Relaxed structures: SnSi6C

In SnSi6C, every Sn atom was replaced by Ge or Pb. Each began in the structure of SnSi6C, and the atoms and the lattice relaxed within its symmetry.

SnSi6C (P3m1), relaxed in r2SCAN+SOC (our DFT code):
{"group": "P3m1", "cell": {"a": 3.751, "c": 12.627}, "sites": [["C", "1a", 0, 0, 0.9822], ["Si", "1a", 0, 0, 0.2751], ["Si", "1a", 0, 0, 0.4624], ["Si", "1c", "2/3", "1/3", 0.0224], ["Si", "1c", "2/3", "1/3", 0.2097], ["Si", "1c", "2/3", "1/3", 0.528], ["Si", "1c", "2/3", "1/3", 0.7127], ["Sn", "1a", 0, 0, 0.8074]]}

SnSi6C (P3m1), relaxed in LDA (SIESTA):
{"group": "P3m1", "cell": {"a": 3.723, "c": 12.597}, "sites": [["C", "1a", 0, 0, 0.9836], ["Si", "1a", 0, 0, 0.2747], ["Si", "1a", 0, 0, 0.4616], ["Si", "1c", "2/3", "1/3", 0.0218], ["Si", "1c", "2/3", "1/3", 0.2088], ["Si", "1c", "2/3", "1/3", 0.528], ["Si", "1c", "2/3", "1/3", 0.7124], ["Sn", "1a", 0, 0, 0.8092]]}

GeSi6C (P3m1), relaxed in r2SCAN (our DFT code):
{"group": "P3m1", "cell": {"a": 3.674, "c": 12.304}, "sites": [["C", "1a", 0, 0, 0.9692], ["Ge", "1a", 0, 0, 0.8043], ["Si", "1a", 0, 0, 0.2755], ["Si", "1a", 0, 0, 0.467], ["Si", "1c", "2/3", "1/3", 0.0133], ["Si", "1c", "2/3", "1/3", 0.2052], ["Si", "1c", "2/3", "1/3", 0.5374], ["Si", "1c", "2/3", "1/3", 0.728]]}

GeSi6C (P3m1), relaxed in PBEsol (our DFT code):
{"group": "P3m1", "cell": {"a": 3.658, "c": 12.296}, "sites": [["C", "1a", 0, 0, 0.9704], ["Ge", "1a", 0, 0, 0.8063], ["Si", "1a", 0, 0, 0.2752], ["Si", "1a", 0, 0, 0.4662], ["Si", "1c", "2/3", "1/3", 0.0122], ["Si", "1c", "2/3", "1/3", 0.2039], ["Si", "1c", "2/3", "1/3", 0.5378], ["Si", "1c", "2/3", "1/3", 0.7279]]}

GeSi6C (P3m1), relaxed in r2SCAN+SOC (our DFT code):
{"group": "P3m1", "cell": {"a": 3.674, "c": 12.305}, "sites": [["C", "1a", 0, 0, 0.9692], ["Ge", "1a", 0, 0, 0.8043], ["Si", "1a", 0, 0, 0.2755], ["Si", "1a", 0, 0, 0.467], ["Si", "1c", "2/3", "1/3", 0.0133], ["Si", "1c", "2/3", "1/3", 0.2052], ["Si", "1c", "2/3", "1/3", 0.5374], ["Si", "1c", "2/3", "1/3", 0.728]]}

GeSi6C (P3m1), relaxed in HSE06 (our DFT code):
{"group": "P3m1", "cell": {"a": 3.667, "c": 12.293}, "sites": [["C", "1a", 0, 0, 0.9694], ["Ge", "1a", 0, 0, 0.8048], ["Si", "1a", 0, 0, 0.2755], ["Si", "1a", 0, 0, 0.4669], ["Si", "1c", "2/3", "1/3", 0.013], ["Si", "1c", "2/3", "1/3", 0.205], ["Si", "1c", "2/3", "1/3", 0.5374], ["Si", "1c", "2/3", "1/3", 0.728]]}

GeSi6C (P3m1), relaxed in LDA (SIESTA):
{"group": "P3m1", "cell": {"a": 3.651, "c": 12.277}, "sites": [["C", "1a", 0, 0, 0.9705], ["Ge", "1a", 0, 0, 0.8058], ["Si", "1a", 0, 0, 0.2753], ["Si", "1a", 0, 0, 0.4663], ["Si", "1c", "2/3", "1/3", 0.0125], ["Si", "1c", "2/3", "1/3", 0.2041], ["Si", "1c", "2/3", "1/3", 0.5377], ["Si", "1c", "2/3", "1/3", 0.7277]]}

PbSi6C (P3m1), unstable to distortion according to a learned potential, relaxed in PBEsol (our DFT code):
{"group": "P3m1", "cell": {"a": 3.305, "c": 15.443}, "sites": [["C", "1a", 0, 0, 0.0166], ["Pb", "1a", 0, 0, 0.8532], ["Si", "1a", 0, 0, 0.2801], ["Si", "1a", 0, 0, 0.4307], ["Si", "1c", "2/3", "1/3", 0.0426], ["Si", "1c", "2/3", "1/3", 0.1996], ["Si", "1c", "2/3", "1/3", 0.5125], ["Si", "1c", "2/3", "1/3", 0.6647]]}

PbSi6C (P3m1), unstable to distortion according to a learned potential, relaxed in r2SCAN+SOC (our DFT code):
{"group": "P3m1", "cell": {"a": 3.382, "c": 15.628}, "sites": [["C", "1a", 0, 0, 0.0233], ["Pb", "1a", 0, 0, 0.8646], ["Si", "1a", 0, 0, 0.2778], ["Si", "1a", 0, 0, 0.4262], ["Si", "1c", "2/3", "1/3", 0.0517], ["Si", "1c", "2/3", "1/3", 0.2052], ["Si", "1c", "2/3", "1/3", 0.5002], ["Si", "1c", "2/3", "1/3", 0.651]]}

PbSi6C (P3m1), unstable to distortion according to a learned potential, relaxed in HSE06 (our DFT code):
{"group": "P3m1", "cell": {"a": 3.344, "c": 15.623}, "sites": [["C", "1a", 0, 0, 0.0216], ["Pb", "1a", 0, 0, 0.8625], ["Si", "1a", 0, 0, 0.2789], ["Si", "1a", 0, 0, 0.4268], ["Si", "1c", "2/3", "1/3", 0.0487], ["Si", "1c", "2/3", "1/3", 0.2033], ["Si", "1c", "2/3", "1/3", 0.504], ["Si", "1c", "2/3", "1/3", 0.6543]]}

PbSi6C (P3m1), unstable to distortion according to a learned potential, relaxed in LDA (SIESTA):
{"group": "P3m1", "cell": {"a": 3.303, "c": 15.43}, "sites": [["C", "1a", 0, 0, 0.0167], ["Pb", "1a", 0, 0, 0.8542], ["Si", "1a", 0, 0, 0.2795], ["Si", "1a", 0, 0, 0.4304], ["Si", "1c", "2/3", "1/3", 0.0432], ["Si", "1c", "2/3", "1/3", 0.1998], ["Si", "1c", "2/3", "1/3", 0.5117], ["Si", "1c", "2/3", "1/3", 0.6645]]}

GeSi6C (P3m1), held on the lattice of SnSi6C, relaxed in r2SCAN (our DFT code):
{"group": "P3m1", "cell": {"a": 3.751, "c": 12.628}, "sites": [["C", "1a", 0, 0, 0.9674], ["Ge", "1a", 0, 0, 0.8038], ["Si", "1a", 0, 0, 0.2755], ["Si", "1a", 0, 0, 0.4677], ["Si", "1c", "2/3", "1/3", 0.0136], ["Si", "1c", "2/3", "1/3", 0.2061], ["Si", "1c", "2/3", "1/3", 0.5374], ["Si", "1c", "2/3", "1/3", 0.7285]]}

GeSi6C (P3m1), held on the lattice of SnSi6C, relaxed in PBEsol (our DFT code):
{"group": "P3m1", "cell": {"a": 3.726, "c": 12.631}, "sites": [["C", "1a", 0, 0, 0.9684], ["Ge", "1a", 0, 0, 0.8058], ["Si", "1a", 0, 0, 0.2754], ["Si", "1a", 0, 0, 0.4669], ["Si", "1c", "2/3", "1/3", 0.0125], ["Si", "1c", "2/3", "1/3", 0.2048], ["Si", "1c", "2/3", "1/3", 0.5379], ["Si", "1c", "2/3", "1/3", 0.7283]]}

GeSi6C (P3m1), held on the lattice of SnSi6C, relaxed in r2SCAN+SOC (our DFT code):
{"group": "P3m1", "cell": {"a": 3.751, "c": 12.628}, "sites": [["C", "1a", 0, 0, 0.9674], ["Ge", "1a", 0, 0, 0.8038], ["Si", "1a", 0, 0, 0.2755], ["Si", "1a", 0, 0, 0.4677], ["Si", "1c", "2/3", "1/3", 0.0136], ["Si", "1c", "2/3", "1/3", 0.2061], ["Si", "1c", "2/3", "1/3", 0.5374], ["Si", "1c", "2/3", "1/3", 0.7285]]}

GeSi6C (P3m1), held on the lattice of SnSi6C, relaxed in HSE06 (our DFT code):
{"group": "P3m1", "cell": {"a": 3.737, "c": 12.621}, "sites": [["C", "1a", 0, 0, 0.9676], ["Ge", "1a", 0, 0, 0.8043], ["Si", "1a", 0, 0, 0.2756], ["Si", "1a", 0, 0, 0.4675], ["Si", "1c", "2/3", "1/3", 0.0134], ["Si", "1c", "2/3", "1/3", 0.2057], ["Si", "1c", "2/3", "1/3", 0.5375], ["Si", "1c", "2/3", "1/3", 0.7285]]}

GeSi6C (P3m1), held on the lattice of SnSi6C, relaxed in LDA (SIESTA):
{"group": "P3m1", "cell": {"a": 3.723, "c": 12.594}, "sites": [["C", "1a", 0, 0, 0.9687], ["Ge", "1a", 0, 0, 0.8053], ["Si", "1a", 0, 0, 0.2754], ["Si", "1a", 0, 0, 0.467], ["Si", "1c", "2/3", "1/3", 0.0128], ["Si", "1c", "2/3", "1/3", 0.2049], ["Si", "1c", "2/3", "1/3", 0.5377], ["Si", "1c", "2/3", "1/3", 0.7282]]}
